Relaxed structures: CaBePH

In CaBePH, every Ca atom was replaced by Mg, Sr or Ba. Each began in the structure of CaBePH, and the atoms and the lattice relaxed within its symmetry.

MgBePH (P3m1), relaxed in PBEsol (Quantum ESPRESSO):
{"group": "P3m1", "cell": {"a": 3.568, "c": 4.273}, "sites": [["Be", "1b", "1/3", "2/3", 0.4375], ["H", "1b", "1/3", "2/3", 0.093], ["Mg", "1a", 0, 0, 0.9854], ["P", "1c", "2/3", "1/3", 0.5708]]}

SrBePH (P3m1), relaxed in PBEsol (Quantum ESPRESSO):
{"group": "P3m1", "cell": {"a": 3.863, "c": 4.555}, "sites": [["Be", "1b", "1/3", "2/3", 0.4435], ["H", "1b", "1/3", "2/3", 0.1192], ["P", "1c", "2/3", "1/3", 0.5279], ["Sr", "1a", 0, 0, 0.9961]]}

BaBePH (P3m1), relaxed in PBEsol (Quantum ESPRESSO):
{"group": "P3m1", "cell": {"a": 3.975, "c": 4.893}, "sites": [["Ba", "1a", 0, 0, 0.9886], ["Be", "1b", "1/3", "2/3", 0.4426], ["H", "1b", "1/3", "2/3", 0.1438], ["P", "1c", "2/3", "1/3", 0.5117]]}

SrBePH (P3m1), held on the lattice of CaBePH, relaxed in r2SCAN (VASP):
{"group": "P3m1", "cell": {"a": 3.77, "c": 4.418}, "sites": [["Be", "1b", "1/3", "2/3", 0.4437], ["H", "1b", "1/3", "2/3", 0.1179], ["P", "1c", "2/3", "1/3", 0.5275], ["Sr", "1a", 0, 0, 0.9975]]}

SrBePH (P3m1), held on the lattice of CaBePH, relaxed in PBEsol (Quantum ESPRESSO):
{"group": "P3m1", "cell": {"a": 3.742, "c": 4.303}, "sites": [["Be", "1b", "1/3", "2/3", 0.4496], ["H", "1b", "1/3", "2/3", 0.1112], ["P", "1c", "2/3", "1/3", 0.5264], ["Sr", "1a", 0, 0, 0.9996]]}
